Relaxed structures: InSb

Biaxial strain was applied to InSb in the (100) plane. Positive strain is tensile. The atoms and the rest of the lattice relaxed, so that the only stress is the imposed one.

InSb (Pmmn), relaxed in revPBE+D3(BJ) (CP2K):
{"group": "Pmmn", "origin": 2, "cell": {"a": 4.25, "b": 5.916, "c": 4.347}, "sites": [["In", "2a", 0.25, 0.25, 0.8138], ["Sb", "2b", 0.25, 0.75, 0.6919]]}

InSb (Pmmn), -0.5% biaxial strain in the (100) plane, relaxed in PBE (VASP):
{"group": "Pmmn", "origin": 2, "cell": {"a": 4.349, "b": 6.011, "c": 4.407}, "sites": [["In", "2a", 0.25, 0.25, 0.8098], ["Sb", "2b", 0.25, 0.75, 0.6955]]}

InSb (Pmmn), -0.5% biaxial strain in the (100) plane, relaxed in revPBE+D3(BJ) (CP2K):
{"group": "Pmmn", "origin": 2, "cell": {"a": 4.27, "b": 5.887, "c": 4.324}, "sites": [["In", "2a", 0.25, 0.25, 0.8176], ["Sb", "2b", 0.25, 0.75, 0.6888]]}

InSb (Pmmn), +0.5% biaxial strain in the (100) plane, relaxed in PBE (VASP):
{"group": "Pmmn", "origin": 2, "cell": {"a": 4.303, "b": 6.072, "c": 4.451}, "sites": [["In", "2a", 0.25, 0.25, 0.7954], ["Sb", "2b", 0.25, 0.75, 0.7081]]}

InSb (Pmmn), +0.5% biaxial strain in the (100) plane, relaxed in revPBE+D3(BJ) (CP2K):
{"group": "Pmmn", "origin": 2, "cell": {"a": 4.23, "b": 5.946, "c": 4.368}, "sites": [["In", "2a", 0.25, 0.25, 0.8127], ["Sb", "2b", 0.25, 0.75, 0.6938]]}

InSb (Pmmn), +1% biaxial strain in the (100) plane, relaxed in PBE (VASP):
{"group": "Pmmn", "origin": 2, "cell": {"a": 4.278, "b": 6.102, "c": 4.473}, "sites": [["In", "2a", 0.25, 0.25, 0.7836], ["Sb", "2b", 0.25, 0.75, 0.7192]]}

InSb (Pmmn), +1% biaxial strain in the (100) plane, relaxed in revPBE+D3(BJ) (CP2K):
{"group": "Pmmn", "origin": 2, "cell": {"a": 4.198, "b": 5.976, "c": 4.389}, "sites": [["In", "2a", 0.25, 0.25, 0.7817], ["Sb", "2b", 0.25, 0.75, 0.7204]]}

InSb (Pmmn), +1% biaxial strain in the (100) plane, other dimensions held, relaxed in PBE (VASP):
{"group": "Pmmn", "origin": 2, "cell": {"a": 4.326, "b": 6.102, "c": 4.473}, "sites": [["In", "2a", 0.25, 0.25, 0.7935], ["Sb", "2b", 0.25, 0.75, 0.7099]]}

InSb (Pmmn), +1% biaxial strain in the (100) plane, other dimensions held, relaxed in revPBE+D3(BJ) (CP2K):
{"group": "Pmmn", "origin": 2, "cell": {"a": 4.252, "b": 5.976, "c": 4.389}, "sites": [["In", "2a", 0.25, 0.25, 0.7984], ["Sb", "2b", 0.25, 0.75, 0.7055]]}
